Relaxed structures: Nb2Co3Cu

Biaxial strain was applied to Nb2Co3Cu in the (10-10) plane. Positive strain is tensile. Indices refer to the conventional cell of the ordered crystal (R-3m). On the cubic axes of the simpler crystal in which Co and Cu aren't told apart, (10-10) is of the type {211}. The atoms and the rest of the lattice relaxed, so that the only stress is the imposed one.

Nb2Co3Cu (R-3m), relaxed in HSE06:
{"group": "R-3m", "cell": {"a": 4.816, "c": 11.306}, "sites": [["Co", "9d", 0, 0.5, 0.5], ["Cu", "3a", 0, 0, 0], ["Nb", "6c", 0, 0, 0.3706]]}

Nb2Co3Cu (R-3m), -2% biaxial strain in the (10-10) plane, relaxed in r2SCAN:
{"group": "C2/m", "cell": {"a": 8.012, "b": 4.698, "c": 4.668, "beta": 122.38}, "sites": [["Co", "2c", 0, 0, 0.5], ["Co", "4e", 0.25, 0.25, 0], ["Cu", "2a", 0, 0, 0], ["Nb", "4i", 0.1251, 0.5, 0.3711]]}

Nb2Co3Cu (R-3m), -2% biaxial strain in the (10-10) plane, relaxed in PBEsol:
{"group": "C2/m", "cell": {"a": 7.981, "b": 4.674, "c": 4.646, "beta": 122.41}, "sites": [["Co", "2c", 0, 0, 0.5], ["Co", "4e", 0.25, 0.25, 0], ["Cu", "2a", 0, 0, 0], ["Nb", "4i", 0.1249, 0.5, 0.3716]]}

Nb2Co3Cu (R-3m), -2% biaxial strain in the (10-10) plane, relaxed in HSE06:
{"group": "C2/m", "cell": {"a": 7.91, "b": 4.72, "c": 4.648, "beta": 121.65}, "sites": [["Co", "2c", 0, 0, 0.5], ["Co", "4e", 0.25, 0.25, 0], ["Cu", "2a", 0, 0, 0], ["Nb", "4i", 0.127, 0.5, 0.3647]]}

Nb2Co3Cu (R-3m), -1% biaxial strain in the (10-10) plane, relaxed in r2SCAN:
{"group": "C2/m", "cell": {"a": 8.067, "b": 4.746, "c": 4.692, "beta": 123.28}, "sites": [["Co", "2c", 0, 0, 0.5], ["Co", "4e", 0.25, 0.25, 0], ["Cu", "2a", 0, 0, 0], ["Nb", "4i", 0.1257, 0.5, 0.3727]]}

Nb2Co3Cu (R-3m), -1% biaxial strain in the (10-10) plane, relaxed in PBEsol:
{"group": "C2/m", "cell": {"a": 8.035, "b": 4.722, "c": 4.67, "beta": 123.32}, "sites": [["Co", "2c", 0, 0, 0.5], ["Co", "4e", 0.25, 0.25, 0], ["Cu", "2a", 0, 0, 0], ["Nb", "4i", 0.1253, 0.5, 0.3731]]}

Nb2Co3Cu (R-3m), -1% biaxial strain in the (10-10) plane, relaxed in HSE06:
{"group": "C2/m", "cell": {"a": 7.971, "b": 4.768, "c": 4.665, "beta": 122.51}, "sites": [["Co", "2c", 0, 0, 0.5], ["Co", "4e", 0.25, 0.25, 0], ["Cu", "2a", 0, 0, 0], ["Nb", "4i", 0.1284, 0.5, 0.3677]]}

Nb2Co3Cu (R-3m), +1% biaxial strain in the (10-10) plane, relaxed in r2SCAN:
{"group": "C2/m", "cell": {"a": 8.182, "b": 4.842, "c": 4.741, "beta": 124.96}, "sites": [["Co", "2c", 0, 0, 0.5], ["Co", "4e", 0.25, 0.25, 0], ["Cu", "2a", 0, 0, 0], ["Nb", "4i", 0.1262, 0.5, 0.3751]]}

Nb2Co3Cu (R-3m), +1% biaxial strain in the (10-10) plane, relaxed in PBEsol:
{"group": "C2/m", "cell": {"a": 8.147, "b": 4.817, "c": 4.721, "beta": 125.02}, "sites": [["Co", "2c", 0, 0, 0.5], ["Co", "4e", 0.25, 0.25, 0], ["Cu", "2a", 0, 0, 0], ["Nb", "4i", 0.1258, 0.5, 0.3755]]}

Nb2Co3Cu (R-3m), +1% biaxial strain in the (10-10) plane, relaxed in HSE06:
{"group": "C2/m", "cell": {"a": 8.099, "b": 4.864, "c": 4.701, "beta": 124.11}, "sites": [["Co", "2c", 0, 0, 0.5], ["Co", "4e", 0.25, 0.25, 0], ["Cu", "2a", 0, 0, 0], ["Nb", "4i", 0.1303, 0.5, 0.3733]]}

Nb2Co3Cu (R-3m), +2% biaxial strain in the (10-10) plane, relaxed in r2SCAN:
{"group": "C2/m", "cell": {"a": 8.186, "b": 4.89, "c": 4.766, "beta": 125.19}, "sites": [["Co", "2c", 0, 0, 0.5], ["Co", "4f", 0.25, 0.25, 0.5], ["Cu", "2a", 0, 0, 0], ["Nb", "4i", 0.1261, 0.5, 0.8763]]}

Nb2Co3Cu (R-3m), +2% biaxial strain in the (10-10) plane, relaxed in PBEsol:
{"group": "C2/m", "cell": {"a": 8.142, "b": 4.865, "c": 4.747, "beta": 125.2}, "sites": [["Co", "2c", 0, 0, 0.5], ["Co", "4f", 0.25, 0.25, 0.5], ["Cu", "2a", 0, 0, 0], ["Nb", "4i", 0.1258, 0.5, 0.8752]]}

Nb2Co3Cu (R-3m), +2% biaxial strain in the (10-10) plane, relaxed in HSE06:
{"group": "C2/m", "cell": {"a": 8.162, "b": 4.913, "c": 4.723, "beta": 124.86}, "sites": [["Co", "2c", 0, 0, 0.5], ["Co", "4e", 0.25, 0.25, 0], ["Cu", "2a", 0, 0, 0], ["Nb", "4i", 0.1307, 0.5, 0.376]]}

Nb2Co3Cu (R-3m), +2% biaxial strain in the (10-10) plane, other dimensions held, relaxed in r2SCAN:
{"group": "C2/m", "cell": {"a": 8.267, "b": 4.89, "c": 4.778, "beta": 125.04}, "sites": [["Co", "2c", 0, 0, 0.5], ["Co", "4e", 0.25, 0.25, 0], ["Cu", "2a", 0, 0, 0], ["Nb", "4i", 0.1265, 0.5, 0.3754]]}

Nb2Co3Cu (R-3m), +2% biaxial strain in the (10-10) plane, other dimensions held, relaxed in PBEsol:
{"group": "C2/m", "cell": {"a": 8.233, "b": 4.865, "c": 4.757, "beta": 125.09}, "sites": [["Co", "2c", 0, 0, 0.5], ["Co", "4e", 0.25, 0.25, 0], ["Cu", "2a", 0, 0, 0], ["Nb", "4i", 0.1261, 0.5, 0.3758]]}

Nb2Co3Cu (R-3m), +2% biaxial strain in the (10-10) plane, other dimensions held, relaxed in HSE06:
{"group": "C2/m", "cell": {"a": 8.176, "b": 4.913, "c": 4.744, "beta": 124.24}, "sites": [["Co", "2c", 0, 0, 0.5], ["Co", "4e", 0.25, 0.25, 0], ["Cu", "2a", 0, 0, 0], ["Nb", "4i", 0.1312, 0.5, 0.3735]]}
